Relaxed structures: C

Shear strain was applied to pure C between [110] and [001]. The strain is the decrease of the right angle between them, in hundredths of a radian. Only the atoms relaxed in the strained cells.

C (Fd-3m), +1.8% shear strain between [110] and [001], relaxed in PBEsol (Quantum ESPRESSO):
{"group": "C2/m", "cell": {"a": 4.316, "b": 2.513, "c": 2.513, "beta": 124.58}, "sites": [["C", "4i", 0.125, 0.5, 0.8746]]}

C (Fd-3m), +3.6% shear strain between [110] and [001], relaxed in PBEsol (Quantum ESPRESSO):
{"group": "C2/m", "cell": {"a": 4.279, "b": 2.513, "c": 2.513, "beta": 123.88}, "sites": [["C", "4i", 0.1252, 0.5, 0.8744]]}

C (Fd-3m), +5.4% shear strain between [110] and [001], relaxed in PBEsol (Quantum ESPRESSO):
{"group": "C2/m", "cell": {"a": 4.242, "b": 2.513, "c": 2.514, "beta": 123.19}, "sites": [["C", "4i", 0.1254, 0.5, 0.8742]]}
